Relaxed structures: Ti2GeN

The amount of Bi in Ti2GeN was varied, by putting it in place of one Ti atom in cells of 32 and 8 atoms. In each cell the atoms and the lattice relaxed.

Ti2GeN (P63/mmc), relaxed in HSE06:
{"group": "P6_3/mmc", "cell": {"a": 2.998, "c": 12.902}, "sites": [["Ge", "2c", "1/3", "2/3", 0.25], ["N", "2a", 0, 0, 0], ["Ti", "4f", "1/3", "2/3", 0.5888]]}

Ti2GeN (P63/mmc), relaxed in HSEsol:
{"group": "P6_3/mmc", "cell": {"a": 2.975, "c": 12.814}, "sites": [["Ge", "2c", "1/3", "2/3", 0.25], ["N", "2a", 0, 0, 0], ["Ti", "4f", "1/3", "2/3", 0.589]]}

Bi substituting for Ti in Ti2GeN (P63/mmc), 6.25% Bi, relaxed in r2SCAN:
{"group": "P3m1", "cell": {"a": 6.158, "c": 13.025}, "sites": [["Bi", "1a", 0, 0, 0.63], ["Ge", "1a", 0, 0, 0.2486], ["Ge", "1c", "2/3", "1/3", 0.7453], ["Ge", "3d", 0.0097, 0.5048, 0.2469], ["Ge", "3d", 0.1918, 0.3836, 0.7638], ["N", "1b", "1/3", "2/3", 0.0038], ["N", "1b", "1/3", "2/3", 0.4971], ["N", "3d", 0.3308, 0.1654, 0.0036], ["N", "3d", 0.3532, 0.1766, 0.484], ["Ti", "1a", 0, 0, 0.9087], ["Ti", "1c", "2/3", "1/3", 0.0933], ["Ti", "1c", "2/3", "1/3", 0.3961], ["Ti", "3d", 0.1655, 0.331, 0.0896], ["Ti", "3d", 0.1664, 0.3327, 0.4075], ["Ti", "3d", 0.503, 0.0061, 0.9195], ["Ti", "3d", 0.5035, 0.007, 0.5774]]}

Bi substituting for Ti in Ti2GeN (P63/mmc), 6.25% Bi, relaxed in PBEsol:
{"group": "P3m1", "cell": {"a": 6.093, "c": 13.024}, "sites": [["Bi", "1a", 0, 0, 0.6238], ["Ge", "1a", 0, 0, 0.2485], ["Ge", "1c", "2/3", "1/3", 0.7467], ["Ge", "3d", 0.0083, 0.5041, 0.2469], ["Ge", "3d", 0.1889, 0.3778, 0.7638], ["N", "1b", "1/3", "2/3", 0.0039], ["N", "1b", "1/3", "2/3", 0.4966], ["N", "3d", 0.3312, 0.1656, 0.0038], ["N", "3d", 0.3518, 0.1759, 0.4848], ["Ti", "1a", 0, 0, 0.911], ["Ti", "1c", "2/3", "1/3", 0.0922], ["Ti", "1c", "2/3", "1/3", 0.3971], ["Ti", "3d", 0.1657, 0.3315, 0.0893], ["Ti", "3d", 0.1669, 0.3339, 0.4075], ["Ti", "3d", 0.5024, 0.0047, 0.92], ["Ti", "3d", 0.503, 0.0059, 0.5773]]}

Bi substituting for Ti in Ti2GeN (P63/mmc), 6.25% Bi, relaxed in HSE06:
{"group": "P3m1", "cell": {"a": 6.112, "c": 13.042}, "sites": [["Bi", "1a", 0, 0, 0.6289], ["Ge", "1a", 0, 0, 0.2491], ["Ge", "1c", "2/3", "1/3", 0.7441], ["Ge", "3d", 0.0092, 0.5046, 0.2469], ["Ge", "3d", 0.1907, 0.3814, 0.7645], ["N", "1b", "1/3", "2/3", 0.0038], ["N", "1b", "1/3", "2/3", 0.497], ["N", "3d", 0.331, 0.1655, 0.0039], ["N", "3d", 0.3535, 0.1768, 0.4837], ["Ti", "1a", 0, 0, 0.9096], ["Ti", "1c", "2/3", "1/3", 0.0929], ["Ti", "1c", "2/3", "1/3", 0.3964], ["Ti", "3d", 0.1653, 0.3306, 0.0893], ["Ti", "3d", 0.1668, 0.3336, 0.4083], ["Ti", "3d", 0.5031, 0.0062, 0.9201], ["Ti", "3d", 0.5032, 0.0064, 0.576]]}

Bi substituting for Ti in Ti2GeN (P63/mmc), 6.25% Bi, relaxed in HSEsol:
{"group": "P3m1", "cell": {"a": 6.063, "c": 12.948}, "sites": [["Bi", "1a", 0, 0, 0.628], ["Ge", "1a", 0, 0, 0.249], ["Ge", "1c", "2/3", "1/3", 0.7445], ["Ge", "3d", 0.0088, 0.5044, 0.2469], ["Ge", "3d", 0.1903, 0.3807, 0.7643], ["N", "1b", "1/3", "2/3", 0.0037], ["N", "1b", "1/3", "2/3", 0.4969], ["N", "3d", 0.3311, 0.1655, 0.0038], ["N", "3d", 0.3527, 0.1764, 0.4842], ["Ti", "1a", 0, 0, 0.9095], ["Ti", "1c", "2/3", "1/3", 0.0929], ["Ti", "1c", "2/3", "1/3", 0.3964], ["Ti", "3d", 0.1654, 0.3308, 0.0895], ["Ti", "3d", 0.1669, 0.3339, 0.408], ["Ti", "3d", 0.503, 0.006, 0.9198], ["Ti", "3d", 0.5031, 0.0062, 0.5766]]}

Bi substituting for Ti in Ti2GeN (P63/mmc), 25% Bi, relaxed in r2SCAN:
8
Lattice="3.1344 0 0 -1.5672 2.7145 0 0 0 15.0029" pbc="T T T"
N 2.922 0.124 0.27
Ti 1.355 1.029 1.375
Ge -0.212 1.934 3.406
Ti 1.355 1.029 5.598
N 2.922 0.124 6.244
Bi 1.355 1.029 9.388
Ge 1.355 1.029 12.165
Ti -0.212 1.934 14.138

Bi substituting for Ti in Ti2GeN (P63/mmc), 25% Bi, relaxed in PBEsol:
8
Lattice="3.1065 0 0 -1.5533 2.6903 0 0 0 14.7437" pbc="T T T"
N 2.896 0.123 0.257
Ti 1.343 1.02 1.356
Ge -0.21 1.917 3.387
Ti 1.343 1.02 5.553
N 2.896 0.123 6.229
Bi 1.343 1.02 9.117
Ge 1.343 1.02 11.896
Ti -0.21 1.917 13.88

Bi substituting for Ti in Ti2GeN (P63/mmc), 25% Bi, relaxed in HSE06:
8
Lattice="3.1141 0 0 -1.557 2.6969 0 0 0 15.0741" pbc="T T T"
N 2.903 0.123 0.27
Ti 1.346 1.022 1.364
Ge -0.211 1.921 3.409
Ti 1.346 1.022 5.608
N 2.903 0.123 6.253
Bi 1.346 1.022 9.487
Ge 1.346 1.022 12.229
Ti -0.211 1.921 14.213

Bi substituting for Ti in Ti2GeN (P63/mmc), 25% Bi, relaxed in HSEsol:
8
Lattice="3.0896 0 0 -1.5448 2.6757 0 0 0 14.7896" pbc="T T T"
N 2.881 0.122 0.257
Ti 1.336 1.014 1.348
Ge -0.209 1.906 3.376
Ti 1.336 1.014 5.548
N 2.881 0.122 6.205
Bi 1.336 1.014 9.226
Ge 1.336 1.014 11.952
Ti -0.209 1.906 13.924
